Relaxed structures: Sc8CN3S3

One point defect at a time was put into Sc8CN3S3: S-on-C antisite; C-on-N antisite. The perfect cell has 60 atoms. Its lattice was held, and the atoms relaxed.

A neutral S-on-C antisite in Sc8CN3S3 (R-3m), 60-atom cell, relaxed in r2SCAN:
{"group": "R-3m", "cell": {"a": 13.415, "c": 17.381}, "sites": [["C", "9e", 0, 0.5, 0], ["N", "18f", 0, 0.2518, 0], ["N", "18h", 0.0824, 0.1648, 0.6658], ["S", "3a", 0, 0, 0], ["S", "18g", 0, 0.2505, 0.5], ["S", "18h", 0.0832, 0.1663, 0.1664], ["Sc", "6c", 0, 0, 0.2676], ["Sc", "18h", 0.0015, 0.5007, 0.2666], ["Sc", "18h", 0.083, 0.1661, 0.4036], ["Sc", "18h", 0.0913, 0.1825, 0.9257], ["Sc", "36i", 0.0001, 0.2494, 0.2641]]}

A neutral S-on-C antisite in Sc8CN3S3 (R-3m), 60-atom cell, relaxed in PBEsol:
{"group": "R-3m", "cell": {"a": 13.283, "c": 17.235}, "sites": [["C", "9e", 0, 0.5, 0], ["N", "18f", 0, 0.2517, 0], ["N", "18h", 0.0827, 0.1654, 0.666], ["S", "3a", 0, 0, 0], ["S", "18g", 0, 0.2506, 0.5], ["S", "18h", 0.0831, 0.1662, 0.1664], ["Sc", "6c", 0, 0, 0.2673], ["Sc", "18h", 0.0013, 0.5007, 0.266], ["Sc", "18h", 0.083, 0.1659, 0.4037], ["Sc", "18h", 0.0909, 0.1818, 0.9257], ["Sc", "36i", 0.0001, 0.2494, 0.264]]}

A neutral C-on-N antisite in Sc8CN3S3 (R-3m), 60-atom cell, relaxed in r2SCAN:
{"group": "C2/m", "cell": {"a": 13.938, "b": 13.415, "c": 9.673, "beta": 93.04}, "sites": [["C", "2d", 0, 0.5, 0.5], ["C", "4h", 0, 0.2481, 0.5], ["C", "4i", 0.2499, 0, 0.0002], ["N", "2c", 0, 0, 0.5], ["N", "4e", 0.25, 0.25, 0], ["N", "8j", 0.1249, 0.125, 0.7502], ["N", "8j", 0.1257, 0.3743, 0.7512], ["S", "2a", 0, 0, 0], ["S", "2b", 0, 0.5, 0], ["S", "4f", 0.25, 0.25, 0.5], ["S", "8j", 0.125, 0.1249, 0.2499], ["S", "8j", 0.1254, 0.3745, 0.2492], ["Sc", "4i", 0.0156, 0.5, 0.734], ["Sc", "4i", 0.0166, 0, 0.7338], ["Sc", "4i", 0.2357, 0.5, 0.763], ["Sc", "4i", 0.236, 0, 0.7628], ["Sc", "8j", 0.0142, 0.2497, 0.737], ["Sc", "8j", 0.1117, 0.1239, 0.514], ["Sc", "8j", 0.112, 0.3752, 0.5137], ["Sc", "8j", 0.1384, 0.1255, 0.986], ["Sc", "8j", 0.1385, 0.3742, 0.9859], ["Sc", "8j", 0.2337, 0.2499, 0.7667]]}

A neutral C-on-N antisite in Sc8CN3S3 (R-3m), 60-atom cell, relaxed in PBEsol:
{"group": "C2/m", "cell": {"a": 13.814, "b": 13.283, "c": 9.582, "beta": 93.12}, "sites": [["C", "2d", 0, 0.5, 0.5], ["C", "4h", 0, 0.2482, 0.5], ["C", "4i", 0.2499, 0, 0.0001], ["N", "2c", 0, 0, 0.5], ["N", "4e", 0.25, 0.25, 0], ["N", "8j", 0.1249, 0.125, 0.7502], ["N", "8j", 0.1256, 0.3743, 0.7512], ["S", "2a", 0, 0, 0], ["S", "2b", 0, 0.5, 0], ["S", "4f", 0.25, 0.25, 0.5], ["S", "8j", 0.1251, 0.1248, 0.2499], ["S", "8j", 0.1254, 0.3746, 0.2494], ["Sc", "4i", 0.0152, 0.5, 0.7348], ["Sc", "4i", 0.0161, 0, 0.7342], ["Sc", "4i", 0.2357, 0.5, 0.7628], ["Sc", "4i", 0.2361, 0, 0.7627], ["Sc", "8j", 0.014, 0.2497, 0.7372], ["Sc", "8j", 0.1118, 0.1239, 0.5139], ["Sc", "8j", 0.1122, 0.3752, 0.5137], ["Sc", "8j", 0.1382, 0.1256, 0.9862], ["Sc", "8j", 0.1383, 0.3741, 0.9861], ["Sc", "8j", 0.2341, 0.2499, 0.7662]]}
